Relaxed structures: Ta6VRu

In Ta6VRu, one V atom in 4 was replaced by Mo, Sn or W. All runs used one cell of 32 atoms, in which the atoms and the lattice relaxed.

Ta6VRu (I4/mmm), relaxed in r2SCAN+rVV10:
{"group": "I4/mmm", "cell": {"a": 4.523, "c": 13.01}, "sites": [["Ru", "2b", 0, 0, 0.5], ["Ta", "4e", 0, 0, 0.2458], ["Ta", "8g", 0, 0.5, 0.119], ["V", "2a", 0, 0, 0]]}

Ta6VRu (I4/mmm), relaxed in HSE06:
{"group": "I4/mmm", "cell": {"a": 4.521, "c": 13.126}, "sites": [["Ru", "2b", 0, 0, 0.5], ["Ta", "4e", 0, 0, 0.2452], ["Ta", "8g", 0, 0.5, 0.1177], ["V", "2a", 0, 0, 0]]}

Ta6VRu (I4/mmm), relaxed in HISS:
{"group": "I4/mmm", "cell": {"a": 4.502, "c": 13.22}, "sites": [["Ru", "2b", 0, 0, 0.5], ["Ta", "4e", 0, 0, 0.2454], ["Ta", "8g", 0, 0.5, 0.1162], ["V", "2a", 0, 0, 0]]}

Mo substituting for V in Ta6VRu (I4/mmm), 1 in 4, relaxed in r2SCAN:
{"group": "I4/mmm", "cell": {"a": 6.415, "c": 26.201}, "sites": [["Mo", "2a", 0, 0, 0], ["Ru", "4c", 0, 0.5, 0], ["Ru", "4e", 0, 0, 0.2502], ["Ta", "4e", 0, 0, 0.1241], ["Ta", "4e", 0, 0, 0.3768], ["Ta", "8g", 0, 0.5, 0.1273], ["Ta", "16m", 0.2498, 0.2498, 0.4402], ["Ta", "16m", 0.2499, 0.2499, 0.3093], ["V", "2b", 0, 0, 0.5], ["V", "4d", 0, 0.5, 0.25]]}

Mo substituting for V in Ta6VRu (I4/mmm), 1 in 4, relaxed in PBEsol:
{"group": "I4/mmm", "cell": {"a": 6.382, "c": 25.95}, "sites": [["Mo", "2a", 0, 0, 0], ["Ru", "4c", 0, 0.5, 0], ["Ru", "4e", 0, 0, 0.2502], ["Ta", "4e", 0, 0, 0.1242], ["Ta", "4e", 0, 0, 0.3765], ["Ta", "8g", 0, 0.5, 0.127], ["Ta", "16m", 0.2496, 0.2496, 0.4399], ["Ta", "16m", 0.2499, 0.2499, 0.3096], ["V", "2b", 0, 0, 0.5], ["V", "4d", 0, 0.5, 0.25]]}

Mo substituting for V in Ta6VRu (I4/mmm), 1 in 4, relaxed in HSE06:
{"group": "I4/mmm", "cell": {"a": 6.395, "c": 26.338}, "sites": [["Mo", "2a", 0, 0, 0], ["Ru", "4c", 0, 0.5, 0], ["Ru", "4e", 0, 0, 0.2502], ["Ta", "4e", 0, 0, 0.1237], ["Ta", "4e", 0, 0, 0.377], ["Ta", "8g", 0, 0.5, 0.1275], ["Ta", "16m", 0.2496, 0.2496, 0.4408], ["Ta", "16m", 0.2499, 0.2499, 0.3086], ["V", "2b", 0, 0, 0.5], ["V", "4d", 0, 0.5, 0.25]]}

Mo substituting for V in Ta6VRu (I4/mmm), 1 in 4, relaxed in HISS:
{"group": "I4/mmm", "cell": {"a": 6.366, "c": 26.551}, "sites": [["Mo", "2a", 0, 0, 0], ["Ru", "4c", 0, 0.5, 0], ["Ru", "4e", 0, 0, 0.2502], ["Ta", "4e", 0, 0, 0.1238], ["Ta", "4e", 0, 0, 0.3768], ["Ta", "8g", 0, 0.5, 0.1273], ["Ta", "16m", 0.2493, 0.2493, 0.4416], ["Ta", "16m", 0.2499, 0.2499, 0.3078], ["V", "2b", 0, 0, 0.5], ["V", "4d", 0, 0.5, 0.25]]}

Sn substituting for V in Ta6VRu (I4/mmm), 1 in 4, relaxed in r2SCAN:
{"group": "I4/mmm", "cell": {"a": 6.483, "c": 25.952}, "sites": [["Ru", "4c", 0, 0.5, 0], ["Ru", "4e", 0, 0, 0.2494], ["Sn", "2a", 0, 0, 0], ["Ta", "4e", 0, 0, 0.1224], ["Ta", "4e", 0, 0, 0.3732], ["Ta", "8g", 0, 0.5, 0.1273], ["Ta", "16m", 0.2409, 0.2409, 0.4383], ["Ta", "16m", 0.2481, 0.2481, 0.1903], ["V", "2b", 0, 0, 0.5], ["V", "4d", 0, 0.5, 0.25]]}

Sn substituting for V in Ta6VRu (I4/mmm), 1 in 4, relaxed in PBEsol:
{"group": "I4/mmm", "cell": {"a": 6.449, "c": 25.718}, "sites": [["Ru", "4c", 0, 0.5, 0], ["Ru", "4e", 0, 0, 0.2494], ["Sn", "2a", 0, 0, 0], ["Ta", "4e", 0, 0, 0.1225], ["Ta", "4e", 0, 0, 0.373], ["Ta", "8g", 0, 0.5, 0.1271], ["Ta", "16m", 0.2409, 0.2409, 0.4382], ["Ta", "16m", 0.2481, 0.2481, 0.19], ["V", "2b", 0, 0, 0.5], ["V", "4d", 0, 0.5, 0.25]]}

Sn substituting for V in Ta6VRu (I4/mmm), 1 in 4, relaxed in HSE06:
{"group": "I4/mmm", "cell": {"a": 6.463, "c": 26.081}, "sites": [["Ru", "4c", 0, 0.5, 0], ["Ru", "4e", 0, 0, 0.2495], ["Sn", "2a", 0, 0, 0], ["Ta", "4e", 0, 0, 0.1222], ["Ta", "4e", 0, 0, 0.3732], ["Ta", "8g", 0, 0.5, 0.1276], ["Ta", "16m", 0.2403, 0.2403, 0.4388], ["Ta", "16m", 0.248, 0.248, 0.191], ["V", "2b", 0, 0, 0.5], ["V", "4d", 0, 0.5, 0.25]]}

Sn substituting for V in Ta6VRu (I4/mmm), 1 in 4, relaxed in HISS:
{"group": "I4/mmm", "cell": {"a": 6.432, "c": 26.295}, "sites": [["Ru", "4c", 0, 0.5, 0], ["Ru", "4e", 0, 0, 0.2496], ["Sn", "2a", 0, 0, 0], ["Ta", "4e", 0, 0, 0.1221], ["Ta", "4e", 0, 0, 0.3733], ["Ta", "8g", 0, 0.5, 0.1274], ["Ta", "16m", 0.2403, 0.2403, 0.4394], ["Ta", "16m", 0.2482, 0.2482, 0.1918], ["V", "2b", 0, 0, 0.5], ["V", "4d", 0, 0.5, 0.25]]}

W substituting for V in Ta6VRu (I4/mmm), 1 in 4, relaxed in r2SCAN:
{"group": "I4/mmm", "cell": {"a": 6.418, "c": 26.196}, "sites": [["Ru", "4c", 0, 0.5, 0], ["Ru", "4e", 0, 0, 0.2501], ["Ta", "4e", 0, 0, 0.1237], ["Ta", "4e", 0, 0, 0.3767], ["Ta", "8g", 0, 0.5, 0.1274], ["Ta", "16m", 0.2492, 0.2492, 0.44], ["Ta", "16m", 0.25, 0.25, 0.3093], ["V", "2b", 0, 0, 0.5], ["V", "4d", 0, 0.5, 0.25], ["W", "2a", 0, 0, 0]]}

W substituting for V in Ta6VRu (I4/mmm), 1 in 4, relaxed in PBEsol:
{"group": "I4/mmm", "cell": {"a": 6.385, "c": 25.947}, "sites": [["Ru", "4c", 0, 0.5, 0], ["Ru", "4e", 0, 0, 0.2501], ["Ta", "4e", 0, 0, 0.1239], ["Ta", "4e", 0, 0, 0.3763], ["Ta", "8g", 0, 0.5, 0.1272], ["Ta", "16m", 0.249, 0.249, 0.4397], ["Ta", "16m", 0.25, 0.25, 0.3096], ["V", "2b", 0, 0, 0.5], ["V", "4d", 0, 0.5, 0.25], ["W", "2a", 0, 0, 0]]}

W substituting for V in Ta6VRu (I4/mmm), 1 in 4, relaxed in r2SCAN+rVV10:
{"group": "I4/mmm", "cell": {"a": 6.4, "c": 26.1}, "sites": [["Ru", "4c", 0, 0.5, 0], ["Ru", "4e", 0, 0, 0.2501], ["Ta", "4e", 0, 0, 0.1237], ["Ta", "4e", 0, 0, 0.3766], ["Ta", "8g", 0, 0.5, 0.1273], ["Ta", "16m", 0.2492, 0.2492, 0.44], ["Ta", "16m", 0.25, 0.25, 0.3093], ["V", "2b", 0, 0, 0.5], ["V", "4d", 0, 0.5, 0.25], ["W", "2a", 0, 0, 0]]}

W substituting for V in Ta6VRu (I4/mmm), 1 in 4, relaxed in HSE06:
{"group": "I4/mmm", "cell": {"a": 6.399, "c": 26.33}, "sites": [["Ru", "4c", 0, 0.5, 0], ["Ru", "4e", 0, 0, 0.2501], ["Ta", "4e", 0, 0, 0.1233], ["Ta", "4e", 0, 0, 0.3768], ["Ta", "8g", 0, 0.5, 0.1277], ["Ta", "16m", 0.2488, 0.2488, 0.4406], ["Ta", "16m", 0.2499, 0.2499, 0.1914], ["V", "2b", 0, 0, 0.5], ["V", "4d", 0, 0.5, 0.25], ["W", "2a", 0, 0, 0]]}

W substituting for V in Ta6VRu (I4/mmm), 1 in 4, relaxed in HISS:
{"group": "I4/mmm", "cell": {"a": 6.373, "c": 26.512}, "sites": [["Ru", "4c", 0, 0.5, 0], ["Ru", "4e", 0, 0, 0.2501], ["Ta", "4e", 0, 0, 0.1233], ["Ta", "4e", 0, 0, 0.3766], ["Ta", "8g", 0, 0.5, 0.1275], ["Ta", "16m", 0.2485, 0.2485, 0.4413], ["Ta", "16m", 0.25, 0.25, 0.1921], ["V", "2b", 0, 0, 0.5], ["V", "4d", 0, 0.5, 0.25], ["W", "2a", 0, 0, 0]]}
